Relaxed structures: TiMoAl4

In TiMoAl4, one Al atom in 24 (site 3 of 4) was replaced by Si, Zn or Ga. All runs used one cell of 36 atoms, in which the atoms and the lattice relaxed.

TiMoAl4 (Amm2), relaxed in r2SCAN:
{"group": "Amm2", "cell": {"a": 3.907, "b": 3.874, "c": 12.114}, "sites": [["Al", "2a", 0, 0, 0.5003], ["Al", "2b", 0.5, 0, 0.0011], ["Al", "2b", 0.5, 0, 0.3267], ["Al", "2b", 0.5, 0, 0.6753], ["Mo", "2a", 0, 0, 0.1509], ["Ti", "2a", 0, 0, 0.8457]]}

Si substituting for Al (site 3 of 4) in TiMoAl4 (Amm2), 1 in 24, relaxed in r2SCAN:
{"group": "Imm2", "cell": {"a": 7.78, "b": 11.608, "c": 12.133}, "sites": [["Al", "2a", 0, 0, 0.2443], ["Al", "2a", 0, 0, 0.5788], ["Al", "2a", 0, 0, 0.9246], ["Al", "2b", 0, 0.5, 0.4261], ["Al", "2b", 0, 0.5, 0.7506], ["Al", "4c", 0.2492, 0.5, 0.258], ["Al", "4d", 0, 0.1661, 0.4254], ["Al", "4d", 0, 0.1671, 0.7479], ["Al", "4d", 0, 0.1688, 0.0758], ["Al", "4d", 0, 0.33, 0.5746], ["Al", "4d", 0, 0.3332, 0.2588], ["Al", "4d", 0, 0.3415, 0.9253], ["Al", "8e", 0.2499, 0.1659, 0.2473], ["Mo", "4c", 0.24, 0, 0.3984], ["Mo", "8e", 0.2408, 0.1759, 0.902], ["Si", "2b", 0, 0.5, 0.0744], ["Ti", "4c", 0.2481, 0.5, 0.5919], ["Ti", "8e", 0.2409, 0.3404, 0.0979]]}

Si substituting for Al (site 3 of 4) in TiMoAl4 (Amm2), 1 in 24, relaxed in PBEsol:
{"group": "Imm2", "cell": {"a": 7.766, "b": 11.587, "c": 12.078}, "sites": [["Al", "2a", 0, 0, 0.2444], ["Al", "2a", 0, 0, 0.5784], ["Al", "2a", 0, 0, 0.9247], ["Al", "2b", 0, 0.5, 0.4262], ["Al", "2b", 0, 0.5, 0.7507], ["Al", "4c", 0.2489, 0.5, 0.2585], ["Al", "4d", 0, 0.1661, 0.4253], ["Al", "4d", 0, 0.1671, 0.7475], ["Al", "4d", 0, 0.1689, 0.0756], ["Al", "4d", 0, 0.3299, 0.5739], ["Al", "4d", 0, 0.3333, 0.2594], ["Al", "4d", 0, 0.3418, 0.9253], ["Al", "8e", 0.2499, 0.1659, 0.2473], ["Mo", "4c", 0.2403, 0, 0.3987], ["Mo", "8e", 0.24, 0.1761, 0.9023], ["Si", "2b", 0, 0.5, 0.0746], ["Ti", "4c", 0.248, 0.5, 0.5916], ["Ti", "8e", 0.2405, 0.3406, 0.0978]]}

Zn substituting for Al (site 3 of 4) in TiMoAl4 (Amm2), 1 in 24, relaxed in r2SCAN:
{"group": "Imm2", "cell": {"a": 7.993, "b": 11.479, "c": 11.959}, "sites": [["Al", "2a", 0, 0, 0.2457], ["Al", "2a", 0, 0, 0.5771], ["Al", "2b", 0, 0.5, 0.0777], ["Al", "2b", 0, 0.5, 0.4207], ["Al", "2b", 0, 0.5, 0.7519], ["Al", "4c", 0.2496, 0.5, 0.2486], ["Al", "4d", 0, 0.1611, 0.0745], ["Al", "4d", 0, 0.1662, 0.7493], ["Al", "4d", 0, 0.1662, 0.4223], ["Al", "4d", 0, 0.332, 0.2461], ["Al", "4d", 0, 0.3323, 0.5772], ["Al", "4d", 0, 0.3324, 0.9238], ["Al", "8e", 0.2495, 0.166, 0.2501], ["Mo", "4c", 0.2429, 0.5, 0.5971], ["Mo", "8e", 0.2495, 0.1696, 0.5967], ["Ti", "4c", 0.2495, 0, 0.408], ["Ti", "8e", 0.2477, 0.3329, 0.4068], ["Zn", "2a", 0, 0, 0.9184]]}

Zn substituting for Al (site 3 of 4) in TiMoAl4 (Amm2), 1 in 24, relaxed in PBEsol:
{"group": "Imm2", "cell": {"a": 7.975, "b": 11.453, "c": 11.914}, "sites": [["Al", "2a", 0, 0, 0.2488], ["Al", "2a", 0, 0, 0.5788], ["Al", "2a", 0, 0, 0.9226], ["Al", "2b", 0, 0.5, 0.423], ["Al", "2b", 0, 0.5, 0.7538], ["Al", "4c", 0.2498, 0, 0.7515], ["Al", "4d", 0, 0.167, 0.423], ["Al", "4d", 0, 0.1676, 0.0757], ["Al", "4d", 0, 0.168, 0.7542], ["Al", "4d", 0, 0.3337, 0.577], ["Al", "4d", 0, 0.334, 0.2506], ["Al", "4d", 0, 0.3388, 0.9261], ["Al", "8e", 0.2497, 0.334, 0.7498], ["Mo", "4c", 0.2444, 0, 0.403], ["Mo", "8e", 0.2491, 0.3299, 0.4035], ["Ti", "4c", 0.2496, 0.5, 0.592], ["Ti", "8e", 0.2476, 0.1669, 0.5931], ["Zn", "2b", 0, 0.5, 0.0811]]}

Ga substituting for Al (site 3 of 4) in TiMoAl4 (Amm2), 1 in 24, relaxed in r2SCAN:
{"group": "Imm2", "cell": {"a": 7.921, "b": 11.543, "c": 12.029}, "sites": [["Al", "2a", 0, 0, 0.2522], ["Al", "2a", 0, 0, 0.9239], ["Al", "2b", 0, 0.5, 0.0792], ["Al", "2b", 0, 0.5, 0.4234], ["Al", "2b", 0, 0.5, 0.7483], ["Al", "4c", 0.2479, 0.5, 0.2543], ["Al", "4d", 0, 0.1633, 0.4234], ["Al", "4d", 0, 0.1675, 0.0769], ["Al", "4d", 0, 0.1676, 0.7532], ["Al", "4d", 0, 0.3322, 0.5762], ["Al", "4d", 0, 0.3322, 0.2525], ["Al", "4d", 0, 0.3344, 0.9241], ["Al", "8e", 0.2496, 0.1658, 0.2489], ["Ga", "2a", 0, 0, 0.5786], ["Mo", "4c", 0.2453, 0.5, 0.901], ["Mo", "8e", 0.25, 0.328, 0.4028], ["Ti", "4c", 0.2495, 0, 0.0922], ["Ti", "8e", 0.249, 0.1649, 0.5949]]}

Ga substituting for Al (site 3 of 4) in TiMoAl4 (Amm2), 1 in 24, relaxed in PBEsol:
{"group": "Imm2", "cell": {"a": 7.935, "b": 11.501, "c": 11.95}, "sites": [["Al", "2a", 0, 0, 0.2488], ["Al", "2a", 0, 0, 0.5763], ["Al", "2b", 0, 0.5, 0.0763], ["Al", "2b", 0, 0.5, 0.4211], ["Al", "2b", 0, 0.5, 0.7509], ["Al", "4c", 0.2483, 0.5, 0.2443], ["Al", "4d", 0, 0.163, 0.0765], ["Al", "4d", 0, 0.1676, 0.7461], ["Al", "4d", 0, 0.1679, 0.4242], ["Al", "4d", 0, 0.3318, 0.9242], ["Al", "4d", 0, 0.332, 0.2468], ["Al", "4d", 0, 0.3354, 0.5763], ["Al", "8e", 0.2498, 0.1655, 0.2516], ["Ga", "2a", 0, 0, 0.9215], ["Mo", "4c", 0.2473, 0.5, 0.5988], ["Mo", "8e", 0.2497, 0.3261, 0.0964], ["Ti", "4c", 0.2498, 0, 0.4088], ["Ti", "8e", 0.2491, 0.1644, 0.9053]]}
